Orthorhombic InGa2AlSb4 from first principles

This crystal was modelled from InGa2AlSb4 (I-4; itself made from InSb by substitution) by rearranging the Ga and In atoms into a pattern of space group Ama2.

We optimised the atoms and lattice with plane-wave r2SCAN in VASP, keeping the symmetry. We then ran the hybrid HSE06 (VASP) on the result. For comparison we relaxed it with PBEsol (VASP).

Computing times, on virtual CPUs of a shared Intel Xeon server
Method | k-points | One run
r2SCAN (VASP) | 4×4×3 | not given
PBEsol (VASP) | 4×4×3 | not given
rSCAN (GPAW) | 4×4×3 | 13 min on 8 CPUs
HSE06 (VASP) | 2×2×2 | not given
One run is the wall time to compute the 16-atom cell from scratch, at fixed geometry with those k-points, plus any analysis of its bands, orbitals and charges, which differs between methods.

Spin-orbit coupling is left out of the properties listed below, though the crystal holds Sb. Optical values are for the mean permittivity over polarisations, from direct transitions, broadened by 0.1 eV or more, and lack excitons, local fields and phonons. They have a k-mesh of their own (6×6×4), which can leave them a few per cent off. For HSE06 they come from the transitions of r2SCAN, all moved by the difference between the direct gaps, which can jump by a few tenths of an eV where that gap changes its k-point or its bands. The onset of absorption is not the band gap. In tests on known crystals, it was typically 23% too low in PBEsol and 8% too low in r2SCAN, but 9% too high with the hybrid HSE06.

data_InGa2AlSb4
_symmetry_space_group_name_H-M 'Ama2'
_symmetry_Int_Tables_number 40
_cell_length_a 8.846
_cell_length_b 8.852
_cell_length_c 12.496
_cell_angle_alpha 90
_cell_angle_beta 90
_cell_angle_gamma 90
loop_
_atom_site_label
_atom_site_fract_x
_atom_site_fract_y
_atom_site_fract_z
Al1 0.75 0.2496 0.2502
Ga1 0 0 0.9999
In1 0 0 0.4995
Ga2 0.25 0.2497 0.25
Sb1 0.0011 0.2584 0.3711
Sb2 0.25 0.4992 0.1338
Sb3 0.25 0.0012 0.1246

Method | Band gap (eV) | Formation energy (eV/atom) | Volume per atom (Å³) | Onset of strong absorption (10 per μm), in eV
r2SCAN | 0.28 | −0.222 | 30.58 | 1.67
HSE06 | 0.62 | n/a | n/a | 1.96
PBEsol | 0.00 | −0.089 | 30.26 | n/a

The r2SCAN gap is so narrow that the bands may be crossed or inverted. The hybrid LC-ωPBE in the program VASP has no result, as it failed a test of convergence.

At 0 K, the machine-learned potential SevenNet-l3i5+D3(BJ) finds no imaginary vibration at the zone centre. In r2SCAN another ordering, of space group C2, lies 9 meV/atom lower.